Orthorhombic PbSi5C4Ge2 from first principles

This crystal was modelled from SnSi5C4Ge2 (Pmm2; itself made from SiC by substitution) by replacing Sn by Pb.

The geometry is from PBE (GPAW, 550 eV cutoff) under symmetry constraints. Values from the machine-learned potential PET-OMat-S follow a separate relaxation.

Computing times, on virtual CPUs of a shared server
Method | k-points | One run
PBE (GPAW) | 9×9×2 | 3.1 min on 2 CPUs
PET-OMat-S | n/a | under 1 s on 1 CPU
One run is the wall time to compute the 12-atom cell from scratch, at fixed geometry with those k-points, plus any analysis of its bands, orbitals and charges, which differs between methods.

The density of states is a broadened average over interpolated bands, and can be 20% or more from the value at the Fermi level itself. The formation energy's elemental references include diamond-cubic C. A review of the runs doubts the density of states, as the average over energy may be far from the value at the Fermi level itself, and can even change the other way.

The crystal is orthorhombic (Pmm2). Its primitive cell in POSCAR format:
PbSi5C4Ge2
1.0
3.4423 0 0
0 3.454 0
0 0 15.1194
C Si Ge Pb
4 5 2 1
Direct
0.5 0.5 0.1989
0 0 0.3313
0.5 0.5 0.4602
0 0 0.6575
0.5 0 0.2652
0 0.5 0.3976
0 0.5 0.7192
0.5 0 0.9265
0 0.5 0.1326
0 0 0.0284
0.5 0.5 0.8251
0.5 0 0.5574

Property | PBE | PET-OMat-S
Formation energy (eV/atom) | 0.437 | 0.406
Volume per atom (Å³) | 14.98 | 14.87
Bulk modulus (GPa) | n/a | 123
Density of states within 0.4 eV of E_F (states/eV per atom) | 0.15 | n/a

It has no band gap in PBE. The tight-binding model GFN1-xTB disagrees on the band gap, giving 0.42 eV.

At 0 K, PET-OMat-S finds no imaginary vibration in a supercell of 48 atoms. In PBE it is unstable against its elements.